Relaxed structures from a DFT study of B on O's site in Al2O3 (R-3c)

They can include metastable forms and reference structures, such as a clean host or a free molecule. Learned potentials proposed many of the starting structures, and made any amorphous part.

A periodic cell (Al76BO113, charge -2, atomic moments summing to 0.5 μB), relaxed in r2SCAN:
190
Lattice="7.1392 9.6176 4.3319 11.8987 -1.3739 -4.3319 -4.7595 10.9915 -4.3319" pbc="T T T"
O 8.02 11.071 -7.747
O 7.831 8.121 -7.612
O 5.474 9.754 -7.593
Al 7.165 9.771 -6.716
Al 4.701 11 -6.273
Al 9.587 11.038 -6.253
Al 7.142 6.933 -6.232
O 8.786 4.195 -5.407
O 6.208 5.49 -5.416
O 10.985 5.486 -5.422
O 3.988 6.733 -5.403
O 8.788 6.668 -5.394
O 1.63 8.348 -5.421
O 6.258 8.26 -5.395
O 11.296 8.319 -5.386
O 3.789 9.614 -5.418
B 8.641 9.618 -5.415
O 1.629 10.886 -5.417
O 11.296 10.92 -5.444
O 6.256 10.973 -5.439
O 3.988 12.497 -5.431
O 8.79 12.57 -5.437
O 6.21 13.74 -5.416
O 10.989 13.758 -5.41
O 8.789 15.042 -5.426
Al 7.131 4.121 -4.577
Al 11.899 4.137 -4.574
Al 4.704 8.23 -4.561
Al 9.588 8.2 -4.576
Al -0.016 8.252 -4.571
Al 7.144 12.299 -4.6
Al 2.368 12.368 -4.57
Al 11.921 12.382 -4.572
Al 9.521 16.497 -4.572
Al 11.868 1.418 -4.14
Al 4.755 5.49 -4.095
Al 9.501 5.48 -4.087
Al 7.166 9.462 -4.114
Al -2.397 9.649 -4.05
Al 2.368 9.623 -4.097
Al 11.902 9.626 -4.094
Al 4.765 13.727 -4.098
Al 9.506 13.741 -4.102
Al 11.908 17.872 -4.076
O -1.562 11.134 -3.368
O 8.034 -0.002 -3.253
O 10.211 1.294 -3.299
O 12.618 2.889 -3.27
O 5.669 4.112 -3.251
O 3.099 5.381 -3.254
O 12.627 5.397 -3.252
O 0.738 9.5 -3.258
O 3.115 11.101 -3.258
O 0.94 12.369 -3.26
O 10.44 12.358 -3.261
O 7.863 13.637 -3.253
O -1.645 13.658 -3.254
O 10.24 15.223 -3.252
O 12.801 16.475 -3.264
O 7.854 2.852 -3.249
O 10.434 4.125 -3.248
O 7.854 5.355 -3.23
O 5.454 6.944 -3.203
O 0.728 6.978 -3.25
O 10.255 6.953 -3.243
O 3.282 8.24 -3.25
O 12.842 8.244 -3.236
O -1.46 8.252 -3.239
O 5.478 9.478 -3.239
O 7.832 11.114 -3.22
O 12.642 11.11 -3.242
O 5.665 12.375 -3.235
O 3.112 13.632 -3.248
O 12.629 13.629 -3.249
O 5.484 15.221 -3.247
O 15.005 15.217 -3.246
O 8.053 16.489 -3.246
O 10.242 17.75 -3.249
O 8.021 8.163 -3.083
O 10.338 9.476 -3.131
Al 4.746 2.746 -2.412
Al 9.513 2.747 -2.408
Al 14.265 2.768 -2.409
Al 7.11 6.824 -2.359
Al -2.393 6.87 -2.396
Al 2.381 6.865 -2.405
Al 11.898 6.876 -2.401
Al 0.002 10.987 -2.404
Al 4.772 10.979 -2.423
Al 9.503 10.961 -2.45
Al 14.278 10.991 -2.407
Al 2.379 15.109 -2.397
Al 7.134 15.105 -2.412
Al 11.9 15.118 -2.404
Al 9.498 19.229 -2.405
Al 4.74 0.005 -1.924
Al 2.38 4.13 -1.944
Al 7.136 4.103 -1.925
Al 11.892 4.121 -1.922
Al 0.02 8.233 -1.927
Al 4.764 8.238 -1.919
Al 9.492 8.227 -1.914
Al 14.276 8.246 -1.927
Al 2.387 12.366 -1.927
Al 7.138 12.358 -1.944
Al 11.887 12.356 -1.93
Al 16.652 12.36 -1.934
Al 0.004 16.494 -1.917
Al 4.755 16.491 -1.915
Al 9.504 16.481 -1.929
O 4.019 1.512 -1.11
O 6.206 2.749 -1.083
O 1.457 2.777 -1.138
O -0.732 4.03 -1.103
O 4.027 4.021 -1.089
O 8.785 4.008 -1.079
O 1.651 5.61 -1.09
O 6.407 5.582 -1.063
O 11.168 5.6 -1.076
O 15.926 5.615 -1.083
O 3.836 6.864 -1.075
O 13.356 6.875 -1.078
O 1.672 8.12 -1.085
O 11.162 8.107 -1.058
O 15.919 8.134 -1.082
O 4.03 9.724 -1.081
O 8.785 9.728 -1.065
O 13.54 9.727 -1.082
O 1.505 10.992 -1.085
O 6.21 10.986 -1.077
O 10.975 11.001 -1.068
O 15.722 10.986 -1.094
O 4.033 12.253 -1.085
O 8.787 12.256 -1.088
O 13.541 12.252 -1.082
O 6.407 13.85 -1.086
O 11.163 13.843 -1.091
O 1.675 13.866 -1.08
O 3.846 15.114 -1.079
O 8.586 15.112 -1.088
O 1.654 16.381 -1.08
O 6.406 16.374 -1.079
O 4.029 17.97 -1.08
O 6.213 19.225 -1.1
O 8.597 6.838 -1.028
O 6.381 8.108 -1.03
Al 2.351 1.39 -0.253
Al 9.511 13.735 -0.255
Al 4.754 5.492 -0.232
Al 9.52 5.481 -0.224
Al 2.382 9.618 -0.241
Al 7.133 9.608 -0.242
Al 11.884 9.613 -0.245
Al 16.656 9.621 -0.248
Al 4.759 13.737 -0.246
Al 2.38 17.87 -0.224
Al 4.755 2.745 0.237
Al 2.381 6.875 0.239
Al 11.888 6.868 0.244
Al 4.76 10.991 0.231
Al 9.513 10.991 0.22
Al 14.265 10.992 0.236
Al 2.387 15.123 0.246
Al 7.13 15.118 0.233
Al 7.143 6.864 0.265
O 5.486 4.23 1.086
O 3.3 5.503 1.082
O 8.056 5.486 1.103
O 10.245 6.749 1.098
O 5.487 6.75 1.098
O 3.115 8.353 1.084
O 7.863 8.353 1.094
O 12.619 8.355 1.082
O 5.675 9.618 1.083
O 10.433 9.617 1.082
O 3.118 10.881 1.087
O 7.863 10.881 1.07
O 12.62 10.878 1.08
O 5.486 12.485 1.07
O 10.242 12.483 1.068
O 3.301 13.738 1.081
O 8.053 13.749 1.062
O 5.482 15.006 1.08
Al 4.759 8.246 1.934
Al 9.513 8.242 1.944
Al 7.143 12.369 1.901
Al 7.133 9.626 2.406
O 6.207 8.249 3.242
O 8.784 9.507 3.229
O 6.377 11.124 3.195

A periodic cell (Al76BO113, atomic moments summing to 0.6 μB), relaxed in r2SCAN:
190
Lattice="7.1392 9.6176 4.3319 11.8987 -1.3739 -4.3319 -4.7595 10.9915 -4.3319" pbc="T T T"
O 8.052 11.072 -7.711
O 5.475 9.747 -7.598
O 7.902 8.206 -7.5
Al 7.116 9.767 -6.79
Al 9.579 11.134 -6.393
Al 4.726 10.996 -6.266
Al 7.147 6.902 -6.225
O 8.795 12.538 -5.453
O 8.787 4.211 -5.41
O 6.218 5.497 -5.412
O 10.981 5.49 -5.412
O 8.791 6.698 -5.375
O 4.021 6.751 -5.416
O 6.366 8.334 -5.384
O 11.213 8.33 -5.383
O 1.645 8.353 -5.414
O 3.825 9.615 -5.415
B 8.758 9.619 -5.414
O 1.646 10.881 -5.414
O 6.368 10.897 -5.445
O 11.216 10.91 -5.447
O 4.024 12.475 -5.412
O 6.222 13.728 -5.416
O 10.988 13.754 -5.419
O 8.793 15.024 -5.42
Al 7.132 4.115 -4.572
Al 11.909 4.134 -4.576
Al -0.004 8.247 -4.57
Al 4.725 8.231 -4.564
Al 7.152 12.328 -4.604
Al 2.378 12.363 -4.567
Al 11.913 12.373 -4.577
Al 9.525 16.493 -4.569
Al 9.577 8.101 -4.436
Al 11.878 1.424 -4.141
Al 9.509 5.441 -4.078
Al 4.759 5.49 -4.093
Al -2.37 9.643 -4.08
Al 2.372 9.62 -4.09
Al 11.899 9.617 -4.094
Al 4.773 13.725 -4.089
Al 9.526 13.741 -4.103
Al 11.9 17.867 -4.09
Al 7.115 9.465 -4.04
O 8.05 -0.001 -3.252
O 10.237 1.273 -3.271
O 12.63 2.884 -3.268
O 5.679 4.114 -3.255
O 3.105 5.386 -3.26
O 0.727 6.983 -3.251
O 7.903 11.028 -3.33
O -1.61 11.143 -3.314
O 12.632 11.105 -3.252
O 5.697 12.343 -3.255
O 0.93 12.371 -3.255
O 10.442 12.355 -3.264
O 7.874 13.602 -3.261
O -1.638 13.694 -3.296
O 10.254 15.225 -3.252
O 7.865 2.847 -3.246
O 10.444 4.106 -3.242
O 7.864 5.353 -3.228
O 12.632 5.39 -3.248
O 10.258 6.915 -3.2
O 5.477 6.962 -3.228
O 3.292 8.242 -3.249
O 12.827 8.242 -3.239
O -1.459 8.257 -3.235
O 0.729 9.508 -3.248
O 5.475 9.485 -3.231
O 10.288 9.467 -3.184
O 3.112 11.1 -3.249
O 3.12 13.624 -3.246
O 12.632 13.633 -3.249
O 5.493 15.214 -3.242
O 15.013 15.251 -3.237
O 8.063 16.482 -3.244
O 12.835 16.506 -3.241
O 10.25 17.751 -3.247
O 8.05 8.162 -3.118
Al 4.755 2.748 -2.421
Al 9.519 2.738 -2.403
Al 14.276 2.805 -2.418
Al 7.118 6.816 -2.357
Al -2.375 6.871 -2.395
Al 2.379 6.869 -2.409
Al 11.916 6.863 -2.385
Al 0.001 10.995 -2.403
Al 4.76 10.984 -2.406
Al 9.53 10.968 -2.418
Al 14.277 10.992 -2.411
Al 2.387 15.107 -2.398
Al 7.145 15.099 -2.413
Al 11.908 15.121 -2.407
Al 9.512 19.232 -2.405
Al 4.759 0.001 -1.928
Al 2.388 4.137 -1.949
Al 7.144 4.102 -1.922
Al 11.895 4.119 -1.922
Al 0.009 8.242 -1.923
Al 4.757 8.235 -1.913
Al 9.503 8.221 -1.854
Al 14.28 8.246 -1.927
Al 2.383 12.368 -1.925
Al 7.138 12.36 -1.942
Al 11.896 12.361 -1.932
Al 16.654 12.364 -1.937
Al 0.014 16.497 -1.92
Al 4.759 16.492 -1.908
Al 9.515 16.485 -1.929
O 4.031 1.502 -1.108
O 6.22 2.743 -1.085
O 1.458 2.776 -1.137
O -0.729 4.028 -1.102
O 4.039 4.022 -1.1
O 8.794 3.998 -1.073
O 1.656 5.614 -1.092
O 6.413 5.586 -1.065
O 11.177 5.595 -1.064
O 15.937 5.614 -1.077
O 3.838 6.868 -1.079
O 13.362 6.872 -1.075
O 1.661 8.132 -1.084
O 6.397 8.114 -1.052
O 11.17 8.115 -1.057
O 15.929 8.134 -1.087
O 4.031 9.729 -1.079
O 8.787 9.725 -1.065
O 13.547 9.728 -1.085
O 1.47 10.994 -1.084
O 6.228 10.981 -1.097
O 10.976 10.989 -1.083
O 15.73 10.993 -1.093
O 8.787 12.24 -1.109
O 4.037 12.253 -1.089
O 13.545 12.252 -1.086
O 6.411 13.846 -1.094
O 11.169 13.848 -1.093
O 1.667 13.861 -1.081
O 3.844 15.117 -1.07
O 8.596 15.109 -1.097
O 1.66 16.383 -1.071
O 6.412 16.374 -1.078
O 4.029 17.986 -1.058
O 6.216 19.236 -1.084
O 8.599 6.838 -1.028
Al 2.365 1.396 -0.312
Al 16.654 9.627 -0.255
Al 9.514 13.733 -0.26
Al 4.759 5.497 -0.236
Al 9.527 5.474 -0.218
Al 2.379 9.621 -0.239
Al 7.134 9.608 -0.236
Al 11.899 9.615 -0.24
Al 4.763 13.738 -0.244
Al 2.381 17.869 -0.223
Al 4.778 2.759 0.222
Al 2.382 6.882 0.237
Al 4.759 10.992 0.236
Al 9.518 10.988 0.233
Al 14.274 10.989 0.236
Al 7.138 15.117 0.233
Al 7.147 6.863 0.269
Al 11.898 6.863 0.255
Al 2.389 15.127 0.251
O 5.497 4.237 1.085
O 3.311 5.518 1.079
O 8.065 5.489 1.108
O 5.497 6.758 1.098
O 10.251 6.75 1.105
O 3.114 8.359 1.084
O 7.869 8.354 1.094
O 12.626 8.352 1.088
O 5.68 9.619 1.082
O 10.44 9.616 1.082
O 3.111 10.883 1.081
O 7.867 10.881 1.071
O 12.626 10.878 1.078
O 5.49 12.481 1.068
O 10.247 12.481 1.061
O 3.301 13.743 1.081
O 8.06 13.744 1.057
O 5.488 15.007 1.078
Al 4.761 8.246 1.929
Al 9.519 8.245 1.931
Al 7.143 12.371 1.897
Al 7.135 9.627 2.401
O 8.788 9.51 3.231
O 6.395 11.12 3.217
O 6.229 8.255 3.264

A periodic cell (Al76BO113, charge +2, atomic moments summing to 0.6 μB), relaxed in r2SCAN:
190
Lattice="7.1392 9.6176 4.3319 11.8987 -1.3739 -4.3319 -4.7595 10.9915 -4.3319" pbc="T T T"
O 5.463 9.751 -7.595
O 8.042 11.067 -7.642
O 8.116 8.341 -7.309
Al 7.03 9.793 -6.766
B 9.076 9.075 -6.396
Al 4.71 11.022 -6.258
Al 9.544 11.16 -6.262
Al 7.152 6.87 -6.2
O 8.785 4.217 -5.421
O 6.223 5.502 -5.414
O 10.983 5.491 -5.42
O 8.791 6.686 -5.378
O 4.055 6.772 -5.436
O 11.286 8.309 -5.356
O 1.666 8.356 -5.419
O 6.467 8.422 -5.404
O 3.848 9.627 -5.416
O 1.65 10.879 -5.414
O 6.437 10.891 -5.411
O 11.159 10.879 -5.417
O 4.024 12.484 -5.404
O 8.77 12.514 -5.412
O 6.214 13.745 -5.414
O 10.966 13.73 -5.433
O 8.794 15.015 -5.418
Al 7.139 4.115 -4.568
Al 11.91 4.138 -4.58
Al 0.033 8.227 -4.575
Al 4.748 8.247 -4.573
Al 2.37 12.362 -4.567
Al 7.133 12.393 -4.557
Al 11.905 12.372 -4.569
Al 9.527 16.498 -4.576
Al 9.617 8.143 -4.526
Al -2.324 9.539 -4.223
Al 11.859 1.433 -4.126
Al 4.763 5.497 -4.093
Al 9.516 5.456 -4.082
Al 2.384 9.622 -4.092
Al 11.925 9.616 -4.055
Al 4.755 13.743 -4.088
Al 9.53 13.759 -4.085
Al 11.897 17.873 -4.101
Al 7.055 9.603 -4.002
O 12.627 2.877 -3.259
O 3.115 5.391 -3.261
O 12.633 5.39 -3.253
O 0.739 6.981 -3.256
O 5.5 6.996 -3.268
O -1.453 8.235 -3.258
O 3.304 8.244 -3.256
O 8.078 8.259 -3.289
O 0.73 9.507 -3.252
O 10.248 9.496 -3.274
O 7.894 11.069 -3.307
O 5.689 12.36 -3.25
O 10.444 12.371 -3.261
O -1.666 13.617 -3.265
O 12.638 13.646 -3.254
O 10.274 15.239 -3.259
O 15.011 15.291 -3.27
O 8.071 16.488 -3.251
O 10.259 17.756 -3.252
O 8.052 0.006 -3.25
O 10.238 1.267 -3.243
O 7.863 2.857 -3.243
O 5.679 4.126 -3.249
O 10.445 4.115 -3.245
O 7.867 5.376 -3.244
O 10.255 6.953 -3.228
O 12.839 8.247 -3.226
O 5.45 9.516 -3.232
O 3.101 11.108 -3.244
O 12.63 11.114 -3.246
O 0.894 12.347 -3.24
O 3.1 13.623 -3.25
O 7.874 13.624 -3.248
O 5.487 15.225 -3.249
O 12.902 16.55 -3.242
O -1.74 10.94 -3.06
Al 4.753 2.756 -2.415
Al 9.512 2.758 -2.401
Al 14.265 2.8 -2.419
Al -2.37 6.858 -2.403
Al 2.394 6.871 -2.413
Al 7.143 6.864 -2.413
Al 11.917 6.867 -2.395
Al 4.743 11.008 -2.387
Al 9.529 10.989 -2.418
Al 14.281 10.994 -2.4
Al 2.371 15.103 -2.421
Al 7.144 15.119 -2.411
Al 11.919 15.127 -2.407
Al 9.513 19.235 -2.412
Al 0.063 10.962 -2.335
Al 2.381 4.145 -1.954
Al -0.018 16.478 -1.951
Al 4.765 0.004 -1.934
Al 7.133 4.117 -1.923
Al 11.893 4.131 -1.925
Al 0.033 8.216 -1.927
Al 4.753 8.245 -1.916
Al 9.526 8.245 -1.909
Al 14.285 8.248 -1.919
Al 2.388 12.375 -1.919
Al 7.137 12.377 -1.917
Al 11.9 12.373 -1.923
Al 16.654 12.365 -1.932
Al 4.763 16.475 -1.937
Al 9.528 16.489 -1.934
O 6.201 2.736 -1.082
O 1.437 2.789 -1.124
O -0.735 4.027 -1.091
O 4.02 3.997 -1.089
O 8.784 4.011 -1.079
O 1.657 5.615 -1.093
O 6.41 5.607 -1.087
O 11.173 5.61 -1.077
O 15.954 5.607 -1.079
O 3.85 6.863 -1.091
O 8.595 6.874 -1.09
O 13.365 6.873 -1.077
O 1.678 8.131 -1.087
O 6.417 8.137 -1.099
O 11.172 8.135 -1.082
O 15.944 8.128 -1.087
O 4.035 9.734 -1.073
O 8.789 9.729 -1.096
O 13.553 9.734 -1.077
O 1.48 11.008 -1.062
O 6.226 10.993 -1.092
O 10.976 10.989 -1.096
O 15.733 10.998 -1.085
O 4.037 12.261 -1.083
O 8.79 12.251 -1.102
O 13.545 12.257 -1.081
O 1.649 13.847 -1.084
O 6.41 13.859 -1.089
O 11.174 13.861 -1.091
O 3.829 15.122 -1.08
O 8.603 15.119 -1.096
O 1.621 16.336 -1.105
O 6.411 16.383 -1.088
O 3.997 17.978 -1.075
O 6.224 19.226 -1.092
O 3.996 1.451 -1.046
Al 2.308 1.441 -0.316
Al 4.761 5.487 -0.257
Al 16.645 9.633 -0.259
Al 9.52 13.744 -0.259
Al 2.321 17.767 -0.324
Al 9.518 5.495 -0.248
Al 2.392 9.616 -0.228
Al 7.14 9.619 -0.247
Al 11.902 9.62 -0.246
Al 4.764 13.745 -0.243
Al 4.76 2.737 0.232
Al 2.384 6.88 0.229
Al 7.135 6.867 0.23
Al 11.904 6.867 0.242
Al 4.761 10.992 0.248
Al 9.52 11 0.225
Al 14.269 10.998 0.243
Al 2.388 15.099 0.244
Al 7.139 15.115 0.232
O 5.478 4.224 1.071
O 3.304 5.504 1.071
O 8.057 5.499 1.087
O 5.495 6.759 1.086
O 10.243 6.758 1.083
O 3.115 8.353 1.084
O 7.866 8.356 1.078
O 12.622 8.356 1.085
O 5.689 9.614 1.087
O 10.438 9.626 1.076
O 3.116 10.883 1.092
O 7.875 10.879 1.081
O 12.616 10.884 1.09
O 5.489 12.481 1.075
O 10.248 12.478 1.074
O 3.302 13.744 1.084
O 8.063 13.747 1.06
O 5.487 15.004 1.074
Al 4.757 8.243 1.914
Al 9.518 8.254 1.861
Al 7.137 12.379 1.897
Al 7.137 9.629 2.398
O 6.405 11.115 3.239
O 6.263 8.249 3.288
O 8.801 9.502 3.267

A periodic cell (Al76BO113, charge +5), relaxed in r2SCAN:
190
Lattice="7.1392 9.6176 4.3319 11.8987 -1.3739 -4.3319 -4.7595 10.9915 -4.3319" pbc="T T T"
O 5.479 9.71 -7.585
O 8.099 10.975 -7.516
O 8.343 8.344 -7.144
Al 7.034 9.695 -6.767
B 9.487 7.675 -6.419
Al 9.657 11.215 -6.428
Al 7.033 6.827 -6.21
Al 4.731 10.999 -6.247
O 10.59 8.296 -5.64
O 8.78 4.23 -5.404
O 6.208 5.48 -5.399
O 10.924 5.492 -5.417
O 4.054 6.764 -5.44
O 8.769 6.863 -5.418
O 1.698 8.355 -5.423
O 6.501 8.407 -5.395
O 3.857 9.621 -5.404
O 6.504 10.824 -5.39
O 11.121 10.846 -5.415
O 1.649 10.869 -5.389
O 4.039 12.459 -5.391
O 8.808 12.459 -5.431
O 6.222 13.715 -5.395
O 10.966 13.74 -5.437
O 8.789 15.001 -5.413
Al 0.088 8.23 -4.682
Al 11.915 4.095 -4.563
Al 4.709 8.23 -4.555
Al 2.382 12.373 -4.569
Al 7.169 12.37 -4.564
Al 11.886 12.41 -4.563
Al 9.524 16.49 -4.581
Al 7.116 4.1 -4.545
Al -2.336 9.744 -4.296
Al 9.563 8.114 -4.163
Al 11.893 1.38 -4.088
Al 4.745 5.489 -4.082
Al 2.374 9.629 -4.082
Al 4.768 13.725 -4.068
Al 9.525 13.745 -4.091
Al 11.889 17.86 -4.115
Al 9.546 5.366 -4.015
Al 11.94 9.733 -3.999
Al 6.968 9.634 -3.925
O 3.092 5.394 -3.267
O 7.879 5.412 -3.269
O 12.612 5.37 -3.252
O 0.668 6.993 -3.272
O 5.476 6.999 -3.265
O 12.725 8.24 -3.294
O 10.257 9.496 -3.255
O 7.903 11.044 -3.294
O -1.602 11.196 -3.325
O 0.917 12.403 -3.256
O 10.446 12.365 -3.258
O 7.874 13.601 -3.253
O -1.633 13.726 -3.323
O 10.261 15.229 -3.262
O 10.259 17.745 -3.259
O 8.068 -0.007 -3.241
O 10.263 1.228 -3.214
O 7.879 2.863 -3.24
O 12.633 2.852 -3.249
O 5.692 4.131 -3.249
O 10.459 4.062 -3.227
O 10.243 6.875 -3.157
O 3.256 8.238 -3.248
O 8.038 8.287 -3.246
O 0.622 9.47 -3.233
O 5.384 9.507 -3.212
O 3.059 11.098 -3.214
O 12.64 11.159 -3.234
O 5.69 12.33 -3.244
O 3.112 13.621 -3.239
O 12.626 13.652 -3.249
O 5.484 15.219 -3.23
O 14.991 15.274 -3.228
O 8.066 16.484 -3.237
O 12.904 16.548 -3.239
O -1.702 8.279 -3.102
Al 0.012 11.054 -2.482
Al 9.518 2.716 -2.374
Al 4.76 2.76 -2.434
Al 14.271 2.833 -2.422
Al -2.433 6.654 -2.426
Al 11.927 6.837 -2.362
Al 2.378 6.852 -2.415
Al 7.099 6.852 -2.38
Al 4.707 11.014 -2.364
Al 9.519 11.015 -2.386
Al 14.278 11.002 -2.377
Al 2.371 15.098 -2.422
Al 7.143 15.1 -2.424
Al 11.881 15.102 -2.405
Al 9.532 19.228 -2.416
Al 0.036 8.139 -1.962
Al -0.013 16.484 -1.958
Al 4.787 0.016 -1.945
Al 2.379 4.133 -1.945
Al 7.145 4.113 -1.908
Al 11.888 4.105 -1.901
Al 4.718 8.253 -1.893
Al 14.284 8.252 -1.908
Al 16.662 12.292 -1.915
Al 2.354 12.371 -1.923
Al 7.116 12.368 -1.907
Al 11.898 12.379 -1.902
Al 4.746 16.481 -1.916
Al 9.533 16.473 -1.948
Al 9.517 8.242 -1.682
O 4.049 1.503 -1.118
O 6.226 2.748 -1.089
O 1.445 2.765 -1.086
O -0.739 4.003 -1.074
O 4.037 4.03 -1.114
O 8.795 4.002 -1.075
O 1.633 5.62 -1.103
O 6.407 5.612 -1.089
O 11.177 5.595 -1.055
O 15.95 5.608 -1.082
O 3.809 6.883 -1.084
O 8.577 6.857 -1.054
O 13.358 6.874 -1.085
O 1.601 8.139 -1.083
O 6.398 8.14 -1.095
O 15.943 8.126 -1.088
O 3.983 9.734 -1.058
O 8.773 9.742 -1.061
O 13.544 9.727 -1.086
O 1.32 10.942 -1.092
O 6.194 10.985 -1.088
O 10.97 10.985 -1.095
O 15.73 10.977 -1.066
O 3.99 12.247 -1.066
O 8.776 12.248 -1.096
O 13.549 12.252 -1.069
O 1.629 13.831 -1.076
O 6.395 13.855 -1.091
O 11.163 13.857 -1.084
O 3.819 15.121 -1.053
O 8.584 15.12 -1.092
O 1.618 16.323 -1.096
O 6.233 19.218 -1.092
O 11.184 8.129 -1.049
O 6.378 16.403 -1.049
O 4.002 18.017 -1.039
Al 2.322 17.755 -0.351
Al 2.41 1.437 -0.339
Al 4.747 5.51 -0.262
Al 9.509 13.738 -0.254
Al 9.521 5.466 -0.221
Al 2.336 9.612 -0.227
Al 7.105 9.627 -0.229
Al 11.914 9.633 -0.232
Al 16.654 9.615 -0.24
Al 4.747 13.719 -0.245
Al 4.793 2.794 0.189
Al 2.363 6.876 0.24
Al 2.366 15.077 0.241
Al 7.137 15.085 0.214
Al 7.122 6.86 0.255
Al 11.911 6.861 0.268
Al 4.724 10.977 0.263
Al 9.508 11.008 0.253
Al 14.284 10.989 0.259
O 5.489 4.251 1.063
O 3.302 5.527 1.071
O 8.058 5.501 1.111
O 5.483 6.771 1.087
O 10.241 6.753 1.093
O 3.065 8.367 1.087
O 7.853 8.357 1.077
O 12.633 8.355 1.099
O 5.664 9.612 1.097
O 10.442 9.623 1.076
O 3.055 10.882 1.082
O 7.854 10.88 1.086
O 12.635 10.88 1.079
O 5.474 12.452 1.091
O 10.243 12.485 1.071
O 3.303 13.748 1.109
O 8.055 13.739 1.073
O 5.501 14.948 1.071
Al 9.508 8.249 1.833
Al 4.728 8.242 1.907
Al 7.137 12.368 1.916
Al 7.117 9.631 2.394
O 8.788 9.548 3.225
O 6.274 8.248 3.305
O 6.419 11.099 3.278
